Crystal record: CaNiO2 (R-3m)

CaNiO2 was built from MgNiO2 (R-3m) by replacing Mg by Ca.

How was it computed?
We optimised the atoms and lattice with plane-wave PBE in GPAW, keeping the symmetry. We then ran PBEsol (VASP) on the result. For comparison we relaxed it with the machine-learned potential MACE-MPA-0.

Computing times, on virtual CPUs of a shared server
Method | k-points | One run
PBE (GPAW) | 16×16×16 | 8 min on 8 CPUs
PBEsol (VASP) | 16×16×16 | not given
MACE-MPA-0 | n/a | under 1 s on 1 CPU
One run is the wall time to compute the 4-atom cell from scratch, at fixed geometry with those k-points, plus any analysis of its bands, orbitals and charges, which differs between methods.

In PBEsol, the conduction edge lies off the points of symmetry and was only roughly located, which at times puts the electron mass 10% or more off. The spins were started parallel, and another order may lie lower.

Where are the atoms?
The crystal is trigonal (R-3m). Its primitive cell in JSON:
{"lattice_angstrom": [[3.2476, 0.0, 0.0], [-1.6238, 2.8125, 0.0], [0.0, -1.875, 4.9637]], "species": ["O", "O", "Ca", "Ni"], "fractional": [[0.2399, 0.4799, 0.7198], [0.7601, 0.5201, 0.2802], [0.0, 0.0, 0.0], [0.5, 0.0, 0.5]]}

Ca has 6 O at 2.33 Å; Ni has 6 O at 2.17 Å.

What is known of its stability?
At 0 K, MACE-MPA-0 finds no imaginary vibration in a supercell of 32 atoms.

What does the calculation predict?
Property | Method and value
Band gap (eV) | PBEsol gives 1.02
Formation energy (eV/atom) | PBE gives −1.713
Spin moment per atom (μB) | PBE gives 0.50, PBEsol gives 0.50
Volume per atom (Å³) | PBE gives 11.33, MACE-MPA-0 gives 11.53
Bulk modulus (GPa) | MACE-MPA-0 gives 146
Harmonic-mean electron mass (m_e) | PBEsol gives 1.334
Harmonic-mean hole mass (m_e) | PBEsol gives 0.98